BaAg2PtAu (I4mm)

BaAg2PtAu was built from BaMg2PtAu (I4mm) by replacing Mg by Ag.

Our DFT code relaxed the cell in r2SCAN, with our DFT code's soft PAW datasets, plane waves to 500 eV, Gaussian smearing of 0.1 eV. A copy was also relaxed with the hybrid HSE06 (our DFT code).

Computing times, on virtual CPUs of a shared AMD EPYC server
Method | k-points | One run
r2SCAN (our DFT code) | 9×9×9 | 91 s on 1 CPU
r2SCAN+SOC (our DFT code) | 9×9×9 | 2 min on 2 CPUs
rMS-RPBEl (VASP) | 9×9×9 | not given
HSE06 (our DFT code) | 7×7×7 | 2.1 min on 6 CPUs
One run is the wall time to compute the 5-atom cell from scratch, at fixed geometry with those k-points, plus any analysis of its bands, orbitals and charges, which differs between methods.

The plasma energy is the unscreened one, from the bands' slopes on the Fermi surface, which was sampled on a fine grid of its own, and not on the k-mesh. It is not the plasmon's energy, which is shifted by transitions between bands. Among metals that have been measured, Drude fits to optical data mostly come within 10% of such values for simple and noble metals. They are up to about 40% lower for transition metals and their compounds, and lower still for strongly correlated ones. The mean over directions is a root mean square. Spin-orbit coupling can matter with Au and Pt: in tests on metals with 5d elements, it lowered the plasma energy by 5% typically and 17% at most. The resistivity is only the part that phonons cause in a perfect, ordered crystal, by the Boltzmann equation with harmonic phonons and no thermal expansion. In tests, half of 74 compounds measured 1.1 to 2 times r2SCAN's value, or 1.2 to 2.1 times PBEsol's, in part from their defects. A quarter measured more, carbides often several times as much, and a few about a third less than was computed. Spin-orbit coupling is left out, and can matter with Au or Pt: in tests with Ta, W, Re, Ir and Pt, leaving it out put the resistivity 4 to 36% low. The mean over directions is the inverse of the mean conductivity, and is near a polycrystal's value. HSE06 tends to make a metal's bands too wide and its moments too large, so a GGA is often nearer to measurement.

Property | Method and value
Formation energy (eV/atom) | r2SCAN gives −0.412, HSE06 gives −0.378
Volume per atom (Å³) | r2SCAN gives 23.20, HSE06 gives 23.58
Resistivity from phonons at 300 K (mean over directions), in μΩ cm | r2SCAN gives 14.6
Drude plasma energy (mean over directions), in eV | r2SCAN gives 4.40

It has no band gap in r2SCAN. It has none in HSE06 either.

At 0 K, r2SCAN finds no imaginary vibration in a supercell of 135 atoms.

Tetragonal, I4mm (No. 107), with a = 4.320 Å, c = 12.433 Å
Ag 4b (0, 1/2, 0.2578)
Ba 2a (0, 0, 0.9921)
Pt 2a (0, 0, 0.4001)
Au 2a (0, 0, 0.6125)